Relaxed structures: KLaTi2O6

In KLaTi2O6, every Ti atom was replaced by Zr, Sn or Hf. Each began in the structure of KLaTi2O6, and the atoms and the lattice relaxed within its symmetry.

KLaZr2O6 (P4/mmm), unstable to distortion according to a learned potential, relaxed in LDA (VASP):
{"group": "P4/mmm", "cell": {"a": 4.06, "c": 8.259}, "sites": [["K", "1c", 0.5, 0.5, 0], ["La", "1d", 0.5, 0.5, 0.5], ["O", "1a", 0, 0, 0], ["O", "1b", 0, 0, 0.5], ["O", "4i", 0, 0.5, 0.2864], ["Zr", "2g", 0, 0, 0.2481]]}

KLaHf2O6 (P4/mmm), unstable to distortion according to a learned potential, relaxed in LDA (VASP):
{"group": "P4/mmm", "cell": {"a": 4.03, "c": 8.171}, "sites": [["Hf", "2g", 0, 0, 0.2473], ["K", "1c", 0.5, 0.5, 0], ["La", "1d", 0.5, 0.5, 0.5], ["O", "1a", 0, 0, 0], ["O", "1b", 0, 0, 0.5], ["O", "4i", 0, 0.5, 0.283]]}

KLaZr2O6 (P4/mmm), held on the lattice of KLaTi2O6, relaxed in LDA (VASP):
{"group": "P4/mmm", "cell": {"a": 3.852, "c": 7.747}, "sites": [["K", "1c", 0.5, 0.5, 0], ["La", "1d", 0.5, 0.5, 0.5], ["O", "1a", 0, 0, 0], ["O", "1b", 0, 0, 0.5], ["O", "4i", 0, 0.5, 0.2867], ["Zr", "2g", 0, 0, 0.245]]}
